Relaxed structures: FeCoNi2

Superlattices of FeCoNi2 and FeCoPt2 were built with (100) interfaces. Each has n planes of Ni and then n of Pt, and n was varied. Each stands free: its atoms and lattice relaxed, so the two kinds of layer share one in-plane lattice. The two pure crystals are given unstrained, in the same structure.

FeCoNiPt (Pmm2), 1 + 1 superlattice, spin-polarized, relaxed in PBEsol (VASP):
{"group": "Pmm2", "cell": {"a": 3.604, "b": 3.642, "c": 7.259}, "sites": [["Co", "1c", 0.5, 0, 0.2496], ["Co", "1d", 0.5, 0.5, 0.0002], ["Fe", "1a", 0, 0, 0.0015], ["Fe", "1a", 0, 0, 0.4984], ["Ni", "1c", 0.5, 0, 0.7499], ["Ni", "1d", 0.5, 0.5, 0.4991], ["Pt", "1b", 0, 0.5, 0.2511], ["Pt", "1b", 0, 0.5, 0.7501]]}

FeCoNiPt (Pm), 2 + 2 superlattice, spin-polarized, relaxed in PBEsol (VASP):
{"group": "Pm", "cell": {"a": 7.178, "b": 3.642, "c": 7.29, "beta": 90.04}, "sites": [["Co", "1a", 0.2587, 0, 0.2498], ["Co", "1a", 0.7408, 0, 0.2383], ["Co", "1b", 0.2614, 0.5, 0.0004], ["Co", "1b", 0.7398, 0.5, 0.0099], ["Fe", "1a", 0.0078, 0, 0.0037], ["Fe", "1a", 0.0142, 0, 0.4961], ["Fe", "1a", 0.4864, 0, 0.4925], ["Fe", "1a", 0.4914, 0, 0.0087], ["Ni", "1a", 0.2617, 0, 0.7501], ["Ni", "1b", 0.2593, 0.5, 0.4981], ["Ni", "1b", 0.4892, 0.5, 0.7533], ["Ni", "1b", 0.4922, 0.5, 0.2467], ["Pt", "1a", 0.737, 0, 0.7629], ["Pt", "1b", 0.0082, 0.5, 0.2456], ["Pt", "1b", 0.0137, 0.5, 0.7533], ["Pt", "1b", 0.7381, 0.5, 0.4908]]}
